Relaxed structures: PtGa

The outermost plane of Pt on both faces of a (001) film of PtGa was replaced by Al, Co or In. The film has 12 atoms in its cell. They relaxed, at the in-plane lattice that an earlier step gave it.

A (001) film of PtGa, about 8 Å thick, relaxed in PBE:
12
Lattice="4.9716 0 0 0 4.9716 0 0 0 18.9908" pbc="T T F"
Ga 2.858 0.565 6.64
Pt 2.041 3.022 6.759
Ga 4.523 2.917 7.238
Pt 0.387 0.419 7.493
Ga 1.991 1.957 9.084
Pt 2.996 4.52 9.144
Pt 4.461 2.034 9.847
Ga 0.495 4.443 9.906
Pt 2.098 2.905 11.498
Ga 2.934 0.431 11.753
Pt 0.445 0.536 12.232
Ga 4.599 3.051 12.351

A (001) film of PtGa, about 8 Å thick, with Al for the outermost Pt, relaxed in PBE:
12
Lattice="4.9716 0 0 0 4.9716 0 0 0 18.7096" pbc="T T F"
Ga 0.355 2.97 6.404
Ga 4.04 0.594 6.464
Pt 1.584 0.614 7.101
Al 2.813 3.129 7.278
Pt 4.477 1.848 9.003
Ga 0.48 4.243 9.074
Ga 2.006 1.757 9.635
Pt 2.98 4.334 9.706
Al 4.644 0.644 11.432
Pt 0.902 3.1 11.609
Ga 3.417 3.08 12.246
Ga 2.131 0.485 12.305

A (001) film of PtGa, about 8 Å thick, with Co for the outermost Pt, spin-polarized, relaxed in PBE:
12
Lattice="4.9716 0 0 0 4.9716 0 0 0 18.7096" pbc="T T F"
Ga 2.039 0.637 6.777
Ga 3.716 2.922 6.939
Pt 4.583 0.448 7.024
Co 1.17 3.002 7.368
Pt 2.872 4.451 9.078
Ga 0.397 4.425 9.33
Ga 2.089 1.939 9.38
Pt 4.585 1.965 9.632
Co 1.316 0.516 11.342
Pt 2.874 2.934 11.685
Ga 3.741 0.437 11.77
Ga 0.447 3.123 11.933

A (001) film of PtGa, about 8 Å thick, with In for the outermost Pt, relaxed in PBE:
12
Lattice="4.9716 0 0 0 4.9716 0 0 0 18.7096" pbc="T T F"
In 2.004 3.196 5.605
Ga 3.254 0.615 6.483
Pt 0.74 0.49 7.307
Ga 4.669 2.925 7.26
Pt 3.016 4.26 8.784
Ga 2.033 1.914 8.992
Ga 0.453 4.399 9.718
Pt 4.442 1.775 9.926
Ga 2.788 0.439 11.45
Pt 1.746 2.976 11.403
Ga 4.204 3.101 12.227
In 0.482 0.71 13.105
